Relaxed structures: CdMnSSe

In CdMnSSe, every Mn atom was replaced by Mg, Fe or Zn. Each began in the structure of CdMnSSe, and the atoms and the lattice relaxed within its symmetry.

CdZnSSe (Cm), relaxed in PBEsol (VASP):
{"group": "Cm", "cell": {"a": 7.015, "b": 4.05, "c": 6.653, "beta": 90.01}, "sites": [["Cd", "2a", 0.1666, 0.5, 0.9947], ["S", "2a", 0.4999, 0.5, 0.8577], ["Se", "2a", 0.1667, 0.5, 0.3901], ["Zn", "2a", 0.0001, 0, 0.5093]]}

CdZnSSe (Cm), held on the lattice of CdMnSSe, relaxed in PBEsol (VASP):
{"group": "Cm", "cell": {"a": 6.996, "b": 4.112, "c": 6.713, "beta": 90.77}, "sites": [["Cd", "2a", 0.1684, 0.5, 0.9945], ["S", "2a", 0.003, 0, 0.8576], ["Se", "2a", 0.1628, 0.5, 0.3897], ["Zn", "2a", 0.4992, 0.5, 0.5099]]}
